Relaxed structures: CsRb4Br5

In CsRb4Br5, one Rb atom in 12 (site 2 of 2) was replaced by K, Sr or Ba. All runs used one cell of 30 atoms, in which the atoms and the lattice relaxed.

CsRb4Br5 (Immm), relaxed in r2SCAN (our DFT code):
{"group": "Immm", "cell": {"a": 4.943, "b": 7.022, "c": 24.801}, "sites": [["Br", "2d", 0, 0.5, 0], ["Br", "4j", 0, 0.5, 0.1988], ["Br", "4j", 0, 0.5, 0.3936], ["Cs", "2a", 0, 0, 0], ["Rb", "4i", 0, 0, 0.203], ["Rb", "4i", 0, 0, 0.3989]]}

CsRb4Br5 (Immm), relaxed in PBEsol (our DFT code):
{"group": "Immm", "cell": {"a": 4.883, "b": 6.933, "c": 24.473}, "sites": [["Br", "2d", 0, 0.5, 0], ["Br", "4j", 0, 0.5, 0.1989], ["Br", "4j", 0, 0.5, 0.3942], ["Cs", "2a", 0, 0, 0], ["Rb", "4i", 0, 0, 0.2026], ["Rb", "4i", 0, 0, 0.399]]}

CsRb4Br5 (Immm), relaxed in LDA (SIESTA):
{"group": "Immm", "cell": {"a": 4.761, "b": 6.753, "c": 23.831}, "sites": [["Br", "2d", 0, 0.5, 0], ["Br", "4j", 0, 0.5, 0.1984], ["Br", "4j", 0, 0.5, 0.3937], ["Cs", "2a", 0, 0, 0], ["Rb", "4i", 0, 0, 0.2032], ["Rb", "4i", 0, 0, 0.3995]]}

K substituting for Rb (site 2 of 2) in CsRb4Br5 (Immm), 1 in 12, relaxed in r2SCAN (our DFT code):
30
Lattice="4.9299 7.0046 0 9.8602 -7.0049 0 -2.4649 -3.5023 -12.3655" pbc="T T T"
Rb 4.93 -7.005 -9.886
Rb 9.844 -7.01 -9.884
Rb 4.946 0.005 -9.884
Br 0 -3.502 -9.72
Br 4.934 -3.494 -9.727
Br 9.857 -3.511 -9.727
Br 7.39 -7.012 -7.455
Br 2.465 0 -7.459
Br 7.4 0.007 -7.455
Rb 2.48 -3.497 -7.325
Rb 7.395 -3.503 -7.33
Rb 12.31 -3.508 -7.325
Rb 9.857 -6.994 -5.016
Rb 4.934 -0.011 -5.016
Rb 9.86 0 -5.008
Br 4.977 -3.509 -4.864
Br 9.813 -3.497 -4.864
Br 4.93 3.502 -4.906
Br 7.392 -0.081 -2.627
Br 2.465 0 -2.63
Br 12.329 0.081 -2.627
K 7.395 -3.503 -2.516
Rb 12.313 -3.478 -2.497
Rb 7.407 3.478 -2.497
Br 4.987 -3.506 -0.063
Br 9.803 -3.499 -0.063
Cs 9.859 -6.997 0
Cs 4.931 -0.008 0
Cs 9.86 0 -0.006
Br 4.93 3.502 -0.007

K substituting for Rb (site 2 of 2) in CsRb4Br5 (Immm), 1 in 12, relaxed in PBEsol (our DFT code):
30
Lattice="4.8701 6.9148 0 9.7404 -6.9149 0 -2.4351 -3.4574 -12.2016" pbc="T T T"
Rb 4.87 -6.915 -9.755
Rb 9.726 -6.92 -9.752
Rb 4.884 0.005 -9.752
Br 0 -3.457 -9.608
Br 9.737 -3.466 -9.614
Br 4.873 -3.449 -9.614
Br 7.301 -6.922 -7.353
Br 2.435 0 -7.356
Br 7.31 0.007 -7.353
Rb 2.449 -3.453 -7.238
Rb 7.305 -3.457 -7.242
Rb 12.162 -3.462 -7.238
Rb 9.737 -6.905 -4.942
Rb 4.874 -0.01 -4.942
Rb 9.74 0 -4.935
Br 4.914 -3.463 -4.805
Br 9.697 -3.452 -4.805
Br 4.87 3.457 -4.845
Br 7.302 -0.075 -2.578
Br 2.435 0 -2.581
Br 12.178 0.074 -2.578
K 7.305 -3.457 -2.479
Rb 12.164 -3.436 -2.463
Rb 7.316 3.436 -2.463
Br 4.922 -3.461 -0.058
Br 9.689 -3.454 -0.058
Cs 9.738 -6.908 -0.001
Cs 4.872 -0.007 -0.001
Cs 9.74 0 -0.006
Br 4.87 3.457 -0.006

K substituting for Rb (site 2 of 2) in CsRb4Br5 (Immm), 1 in 12, relaxed in LDA (SIESTA):
30
Lattice="4.7486 6.7366 0 9.4995 -6.7382 0 -2.3743 -3.3683 -11.8811" pbc="T T T"
Cs -2.371 -3.362 -11.876
Cs 2.372 -3.376 -11.876
Rb 4.75 -6.738 -9.507
Rb 9.476 -6.743 -9.516
Rb 4.773 0.004 -9.516
Br 0 -3.369 -9.329
Br 4.754 -3.362 -9.348
Br 9.495 -3.376 -9.348
Br 7.119 -6.744 -7.17
Br 2.375 0 -7.188
Br 7.13 0.005 -7.17
Rb 2.397 -3.363 -7.027
Rb 7.124 -3.369 -7.036
Rb 11.852 -3.376 -7.027
Rb 9.499 -6.73 -4.831
Rb 4.749 -0.008 -4.831
Rb 9.499 -0.001 -4.816
Br 4.799 -3.374 -4.659
Br 9.45 -3.365 -4.659
Br 4.749 3.368 -4.707
Br 7.116 -0.084 -2.522
Br 2.375 0 -2.526
Br 11.881 0.081 -2.522
K 7.124 -3.369 -2.404
Rb 11.865 -3.342 -2.389
Rb 7.132 3.34 -2.389
Br 4.81 -3.372 -0.066
Br 9.439 -3.367 -0.066
Cs 9.499 -0.001 -0.006
Br 4.749 3.368 -0.007

Sr substituting for Rb (site 2 of 2) in CsRb4Br5 (Immm), 1 in 12, relaxed in r2SCAN (our DFT code):
30
Lattice="4.9738 7.0422 0 9.9324 -7.0314 0 -2.4869 -3.5211 -12.4263" pbc="T T T"
Cs -2.47 -3.513 -12.395
Cs 2.465 -3.525 -12.395
Cs 7.451 -3.514 -12.381
Rb 4.964 -7.035 -9.921
Rb 0.022 -0.008 -9.886
Rb 4.947 0.012 -9.886
Br 4.961 -3.508 -9.763
Br 9.941 -3.519 -9.763
Br -0.003 -3.519 -9.747
Br 7.442 -7.042 -7.487
Br 2.484 0.002 -7.458
Br 7.459 0.014 -7.487
Rb 2.491 -3.512 -7.356
Rb 7.451 -3.514 -7.413
Rb 12.41 -3.516 -7.356
Rb 9.937 0.007 -5.064
Rb 0.004 -0.015 -5.04
Rb 4.964 0.019 -5.04
Br 4.971 3.523 -4.909
Br 5.185 -3.524 -4.731
Br 9.717 -3.503 -4.731
Sr 7.451 -3.514 -2.582
Br 7.464 -0.399 -2.637
Br 2.484 0.002 -2.635
Br 12.411 0.414 -2.637
Rb 2.499 3.512 -2.498
Rb 7.444 3.534 -2.498
Br 5.281 -3.526 -0.347
Br 9.62 -3.502 -0.347
Br 4.971 3.523 -0.005

Sr substituting for Rb (site 2 of 2) in CsRb4Br5 (Immm), 1 in 12, relaxed in PBEsol (our DFT code):
30
Lattice="4.9128 6.9537 0 9.8076 -6.941 0 -2.4564 -3.4769 -12.2627" pbc="T T T"
Cs -2.444 -3.47 -12.238
Cs 2.438 -3.48 -12.238
Cs 7.357 -3.468 -12.222
Rb 4.901 -6.945 -9.789
Rb 0.027 -0.009 -9.75
Rb 4.879 0.014 -9.75
Br 4.898 -3.457 -9.657
Br 9.816 -3.48 -9.657
Br -0.003 -3.475 -9.649
Br 7.348 -6.955 -7.386
Br 2.453 0.002 -7.353
Br 7.366 0.018 -7.386
Rb 2.453 -3.467 -7.276
Rb 7.357 -3.468 -7.321
Rb 2.453 3.471 -7.276
Rb 0.002 -0.014 -4.965
Rb 4.905 0.018 -4.965
Rb 9.814 0.008 -4.989
Br 4.91 3.479 -4.848
Br 5.124 -3.478 -4.664
Br 9.591 -3.459 -4.664
Br 7.372 -0.391 -2.583
Br 2.453 0.002 -2.583
Br 12.255 0.408 -2.583
Sr 7.357 -3.468 -2.537
Rb 2.467 3.457 -2.467
Rb 7.352 3.501 -2.467
Br 5.205 -3.481 -0.333
Br 9.509 -3.455 -0.333
Br 4.91 3.479 -0.008

Sr substituting for Rb (site 2 of 2) in CsRb4Br5 (Immm), 1 in 12, relaxed in LDA (SIESTA):
30
Lattice="4.7937 6.776 0 9.558 -6.7553 0 -2.3968 -3.388 -11.9481" pbc="T T T"
Cs -2.367 -3.385 -11.91
Cs 2.358 -3.385 -11.91
Cs 7.171 -3.374 -11.902
Rb 4.774 -6.762 -9.542
Rb 9.548 -6.763 -9.544
Rb 4.794 0.015 -9.544
Br -0.005 -3.385 -9.358
Br 4.774 -3.373 -9.4
Br 9.568 -3.376 -9.4
Br 7.158 -6.764 -7.196
Br 2.392 0.003 -7.214
Br 7.184 0.016 -7.196
Rb 2.411 -3.372 -7.061
Rb 7.171 -3.374 -7.124
Rb 11.931 -3.376 -7.061
Rb 0.015 -0.018 -4.859
Rb 4.769 0.025 -4.859
Rb 9.568 0.014 -4.866
Br 4.789 3.391 -4.722
Br 4.956 -3.381 -4.567
Br 9.386 -3.367 -4.567
Sr 7.171 -3.374 -2.475
Br 7.177 -0.328 -2.523
Br 2.392 0.003 -2.53
Br 11.959 0.355 -2.523
Rb 2.415 3.413 -2.394
Rb 7.163 3.37 -2.394
Br 5.048 -3.386 -0.29
Br 9.294 -3.362 -0.29
Br 4.789 3.391 0

Ba substituting for Rb (site 2 of 2) in CsRb4Br5 (Immm), 1 in 12, relaxed in r2SCAN (our DFT code):
30
Lattice="4.9956 7.0706 0 9.965 -7.0521 0 -2.4978 -3.5353 -12.4723" pbc="T T T"
Cs 2.453 -3.515 -12.431
Cs 7.476 -3.523 -12.399
Cs 2.534 3.521 -12.431
Rb 4.978 -7.058 -9.918
Rb 0.014 -0.006 -9.93
Rb 4.973 0.012 -9.93
Br -0.004 -3.532 -9.786
Br 4.969 -3.525 -9.808
Br 9.983 -3.521 -9.808
Br 7.475 -7.057 -7.508
Rb 7.476 -3.523 -7.465
Br 2.493 0.003 -7.507
Br 7.476 0.011 -7.508
Rb 2.49 -3.523 -7.4
Rb 2.497 3.529 -7.4
Rb 0.026 -0.034 -5.078
Rb 4.961 0.04 -5.078
Rb 9.974 0.012 -5.109
Br 4.991 3.538 -4.949
Br 5.112 -3.53 -4.825
Br 9.84 -3.516 -4.825
Ba 7.476 -3.523 -2.57
Br 7.49 -0.252 -2.645
Br 2.493 0.003 -2.647
Br 12.457 0.277 -2.645
Rb 2.543 3.529 -2.514
Rb 7.44 3.548 -2.514
Br 5.186 -3.529 -0.228
Br 9.766 -3.517 -0.228
Br 4.991 3.538 0

Ba substituting for Rb (site 2 of 2) in CsRb4Br5 (Immm), 1 in 12, relaxed in PBEsol (our DFT code):
30
Lattice="4.9322 6.9779 0 9.837 -6.9587 0 -2.4661 -3.489 -12.3081" pbc="T T T"
Cs 2.426 -3.469 -12.27
Cs 2.497 3.475 -12.27
Cs 7.38 -3.476 -12.239
Rb 4.914 -6.965 -9.789
Rb 0.019 -0.007 -9.794
Rb 4.904 0.013 -9.794
Br -0.005 -3.486 -9.683
Br 4.907 -3.472 -9.7
Br 9.853 -3.48 -9.7
Br 7.379 -6.964 -7.408
Rb 7.38 -3.476 -7.374
Br 2.462 0.003 -7.403
Br 7.381 0.012 -7.408
Rb 2.455 -3.478 -7.316
Rb 2.468 3.484 -7.316
Rb 0.023 -0.032 -5.001
Rb 4.9 0.039 -5.001
Rb 9.846 0.013 -5.033
Br 4.928 3.492 -4.885
Br 5.053 -3.484 -4.756
Br 9.707 -3.468 -4.756
Br 7.396 -0.254 -2.59
Br 2.462 0.003 -2.592
Br 12.296 0.28 -2.59
Ba 7.38 -3.476 -2.532
Rb 2.508 3.475 -2.481
Rb 7.347 3.51 -2.481
Br 5.119 -3.483 -0.228
Br 9.641 -3.469 -0.228
Br 4.928 3.492 -0.002

Ba substituting for Rb (site 2 of 2) in CsRb4Br5 (Immm), 1 in 12, relaxed in LDA (SIESTA):
30
Lattice="4.8137 6.8009 0 9.6037 -6.7842 0 -2.4069 -3.4004 -11.9839" pbc="T T T"
Br 2.403 0.003 -11.978
Cs 2.362 -3.379 -11.943
Cs 7.205 -3.389 -11.915
Cs 2.444 3.384 -11.943
Rb 9.598 -6.79 -9.57
Rb 4.812 0.012 -9.57
Rb 4.798 -6.79 -9.537
Br -0.004 -3.398 -9.402
Br 4.788 -3.391 -9.435
Br 9.621 -3.388 -9.435
Br 7.206 -6.786 -7.215
Rb 7.205 -3.389 -7.166
Br 2.403 0.003 -7.243
Br 7.204 0.008 -7.215
Rb 2.405 -3.386 -7.105
Rb 2.401 3.392 -7.105
Rb 0.029 -0.032 -4.887
Rb 4.776 0.037 -4.887
Rb 9.612 0.011 -4.907
Br 4.81 3.403 -4.754
Br 4.897 -3.393 -4.653
Br 9.512 -3.386 -4.653
Ba 7.205 -3.389 -2.458
Br 7.216 -0.193 -2.535
Br 2.403 0.003 -2.537
Br 12.007 0.216 -2.535
Rb 2.451 3.408 -2.406
Rb 7.169 3.398 -2.406
Br 4.962 -3.393 -0.174
Br 9.447 -3.386 -0.174
